Relaxed structures: Ir5CuAl4

Films of Ir5CuAl4 with (110) faces were cut to different thicknesses. Each has the bulk's composition, and bare surfaces. The in-plane lattice was held at the bulk's, and all atoms relaxed.

The (110) surface of Ir5CuAl4 (P4/mmm), 4.2 Å film, relaxed in r2SCAN:
20
Lattice="14.9211 0 0 0 4.2213 0 0 0 15.1079" pbc="T T F"
Cu 7.461 0 6.349
Al 4.404 0 6.39
Al 10.517 0 6.39
Al 1.485 0 6.486
Al 13.436 0 6.486
Ir 0 2.111 6.525
Ir 2.968 2.111 6.52
Ir 11.953 2.111 6.52
Ir 5.908 2.111 6.721
Ir 9.013 2.111 6.721
Ir 5.908 0 8.387
Ir 9.013 0 8.387
Ir 0 0 8.583
Ir 2.968 0 8.588
Ir 11.953 0 8.588
Al 1.485 2.111 8.621
Al 13.436 2.111 8.621
Al 4.404 2.111 8.718
Al 10.517 2.111 8.718
Cu 7.461 2.111 8.759

The (110) surface of Ir5CuAl4 (P4/mmm), 4.2 Å film, relaxed in PBEsol:
20
Lattice="14.8792 0 0 0 4.2157 0 0 0 15.1079" pbc="T T F"
Cu 7.44 0 6.348
Al 4.394 0 6.352
Al 10.485 0 6.352
Al 1.481 0 6.462
Al 13.398 0 6.462
Ir 0 2.108 6.537
Ir 2.962 2.108 6.532
Ir 11.917 2.108 6.532
Ir 5.889 2.108 6.743
Ir 8.99 2.108 6.743
Ir 5.889 0 8.365
Ir 8.99 0 8.365
Ir 0 0 8.571
Ir 2.962 0 8.576
Ir 11.917 0 8.576
Al 1.481 2.108 8.646
Al 13.398 2.108 8.646
Al 4.394 2.108 8.756
Cu 7.44 2.108 8.76
Al 10.485 2.108 8.756

The (110) surface of Ir5CuAl4 (P4/mmm), 6.3 Å film, relaxed in r2SCAN:
30
Lattice="14.9211 0 0 0 4.2213 0 0 0 17.2157" pbc="T T F"
Al 1.486 0 6.418
Al 4.509 0 6.442
Al 10.412 0 6.442
Al 13.435 0 6.418
Cu 7.461 0 6.468
Ir 0 2.111 6.574
Ir 2.961 2.111 6.567
Ir 5.952 2.111 6.629
Ir 8.969 2.111 6.629
Ir 11.96 2.111 6.567
Ir 0 0 8.608
Ir 2.94 0 8.608
Ir 5.894 0 8.608
Ir 9.027 0 8.608
Ir 11.981 0 8.608
Al 1.484 2.111 8.608
Al 4.453 2.111 8.608
Cu 7.461 2.111 8.608
Al 10.468 2.111 8.608
Al 13.437 2.111 8.608
Ir 0 2.111 10.642
Ir 2.961 2.111 10.649
Ir 5.952 2.111 10.587
Ir 8.969 2.111 10.587
Ir 11.96 2.111 10.649
Cu 7.461 0 10.748
Al 1.486 0 10.798
Al 4.509 0 10.774
Al 10.412 0 10.774
Al 13.435 0 10.798

The (110) surface of Ir5CuAl4 (P4/mmm), 6.3 Å film, relaxed in PBEsol:
30
Lattice="14.8792 0 0 0 4.2157 0 0 0 17.2157" pbc="T T F"
Al 1.486 0 6.409
Al 4.508 0 6.428
Al 10.372 0 6.428
Al 13.393 0 6.409
Cu 7.44 0 6.462
Ir 0 2.108 6.579
Ir 2.96 2.108 6.571
Ir 5.95 2.108 6.636
Ir 8.93 2.108 6.636
Ir 11.919 2.108 6.571
Ir 0 0 8.608
Ir 2.941 0 8.608
Ir 5.896 0 8.608
Ir 8.984 0 8.608
Ir 11.938 0 8.608
Al 1.483 2.108 8.608
Al 4.446 2.108 8.608
Cu 7.44 2.108 8.608
Al 10.433 2.108 8.608
Al 13.396 2.108 8.608
Ir 0 2.108 10.637
Ir 2.96 2.108 10.645
Ir 5.95 2.108 10.58
Ir 8.93 2.108 10.58
Ir 11.919 2.108 10.645
Al 1.486 0 10.807
Al 4.508 0 10.788
Cu 7.44 0 10.753
Al 10.372 0 10.788
Al 13.393 0 10.807

The (110) surface of Ir5CuAl4 (P4/mmm), 8.4 Å film, relaxed in r2SCAN:
40
Lattice="14.9211 0 0 0 4.2213 0 0 0 19.3236" pbc="T T F"
Al 1.477 0 6.372
Al 4.492 0 6.411
Al 10.43 0 6.411
Al 13.445 0 6.372
Cu 7.461 0 6.48
Ir 0 2.111 6.566
Ir 2.964 2.111 6.571
Ir 11.957 2.111 6.571
Ir 5.952 2.111 6.651
Ir 8.969 2.111 6.651
Ir 0 0 8.634
Ir 2.932 0 8.627
Ir 5.883 0 8.608
Ir 9.038 0 8.608
Ir 11.989 0 8.627
Al 1.48 2.111 8.583
Al 4.467 2.111 8.621
Al 10.454 2.111 8.621
Al 13.441 2.111 8.583
Cu 7.461 2.111 8.664
Al 1.48 0 10.74
Al 4.467 0 10.702
Cu 7.461 0 10.659
Al 10.454 0 10.702
Al 13.441 0 10.74
Ir 0 2.111 10.69
Ir 2.932 2.111 10.697
Ir 5.883 2.111 10.716
Ir 9.038 2.111 10.716
Ir 11.989 2.111 10.697
Ir 5.952 0 12.673
Ir 8.969 0 12.673
Ir 0 0 12.757
Ir 2.964 0 12.753
Ir 11.957 0 12.753
Cu 7.461 2.111 12.843
Al 4.492 2.111 12.912
Al 10.43 2.111 12.912
Al 1.477 2.111 12.952
Al 13.445 2.111 12.952

The (110) surface of Ir5CuAl4 (P4/mmm), 8.4 Å film, relaxed in PBEsol:
40
Lattice="14.8792 0 0 0 4.2157 0 0 0 19.3236" pbc="T T F"
Al 1.477 0 6.359
Al 4.486 0 6.393
Al 10.393 0 6.393
Al 13.402 0 6.359
Cu 7.44 0 6.465
Ir 0 2.108 6.574
Ir 2.965 2.108 6.579
Ir 11.914 2.108 6.579
Ir 5.952 2.108 6.668
Ir 8.927 2.108 6.668
Ir 0 0 8.631
Ir 2.93 0 8.623
Ir 5.883 0 8.596
Ir 8.996 0 8.596
Ir 11.949 0 8.623
Al 1.478 2.108 8.591
Al 4.459 2.108 8.633
Al 10.42 2.108 8.633
Al 13.401 2.108 8.591
Cu 7.44 2.108 8.683
Cu 7.44 0 10.641
Al 1.478 0 10.733
Al 4.459 0 10.69
Al 10.42 0 10.69
Al 13.401 0 10.733
Ir 0 2.108 10.693
Ir 2.93 2.108 10.701
Ir 5.883 2.108 10.728
Ir 8.996 2.108 10.728
Ir 11.949 2.108 10.701
Ir 0 0 12.75
Ir 2.965 0 12.745
Ir 5.952 0 12.655
Ir 8.927 0 12.655
Ir 11.914 0 12.745
Al 4.486 2.108 12.931
Cu 7.44 2.108 12.858
Al 10.393 2.108 12.931
Al 1.477 2.108 12.964
Al 13.402 2.108 12.964
